Cu2HgSnTe4 (I-4)

Cu2HgSnTe4 was modelled from Cu2HgSnTe4 (I-42m) by rearranging the Cu and Hg atoms into a pattern of space group I-4.

We optimised the atoms and lattice with plane-wave PBEsol in GPAW, keeping the symmetry. We then ran the hybrid HSE06 (VASP) and the hybrid HSE12s (VASP) on the result. For comparison we relaxed it with the machine-learned potential PET-MAD-S 1.6.

Computing times, on virtual CPUs of a shared Intel Xeon server
Method | k-points | One run
PBEsol (GPAW) | 4×4×6 | 3.3 min on 2 CPUs
r2SCAN (VASP) | 4×4×6 | not given
HSE06 (VASP) | 3×3×3 | not given
HSE12s (VASP) | 3×3×3 | not given
PET-MAD-S 1.6 | n/a | under 1 s on 1 CPU
One run is the wall time to compute the 8-atom cell from scratch, at fixed geometry with those k-points, plus any analysis of its bands, orbitals and charges, which differs between methods.

Spin-orbit coupling is left out of the properties listed below, though the crystal holds Hg and Te. Optical values are for the mean permittivity over polarisations, from direct transitions, broadened by 0.1 eV or more, and lack excitons, local fields and phonons. They have a k-mesh of their own (6×6×10), which can leave them a few per cent off. In tests on known crystals, the index and extinction at 193 nm were typically 0.1 off, and at times 0.6. HSE12s is a refit of the screened hybrid HSE06, with more exact exchange of half the range.

The crystal is tetragonal (I-4). Its primitive cell in extended XYZ format, in Å:
8
Lattice="3.0861 3.0861 6.1779 3.0861 3.0861 -6.1779 -6.1723 0 0" pbc="T T T"
Cu 0 3.086 -3.089
Cu 0 0 0
Hg 0 3.086 3.089
Sn 3.086 3.086 0
Te -1.309 1.546 -1.556
Te -4.627 1.309 1.556
Te 1.309 4.627 -1.556
Te 4.627 4.863 1.556

Cu has 4 Te at 2.54 to 2.55 Å; Sn has 4 Te at 2.82 Å; Hg has 4 Te at 2.81 Å.

Property | Method and value
Band gap (eV) | PBEsol gives 0.00, HSE06 gives 0.33, HSE12s gives 0.39
Formation energy (eV/atom) | PBEsol gives −0.127, PET-MAD-S 1.6 gives −0.192
Volume per atom (Å³) | PBEsol gives 29.42, PET-MAD-S 1.6 gives 30.38
Reflectance at 589 nm (%) | PBEsol gives 37.8
Refractive index at 589 nm | PBEsol gives 3.33
Extinction coefficient at 193 nm | PBEsol gives 2.12
Bulk modulus (GPa) | PET-MAD-S 1.6 gives 47

It has no band gap in PBEsol.

A sample of this composition has been made, with a cell that fits I-42m (quoted by Sarmadian et al., 2016).

At 0 K, PET-MAD-S 1.6 finds no imaginary vibration in a supercell of 64 atoms.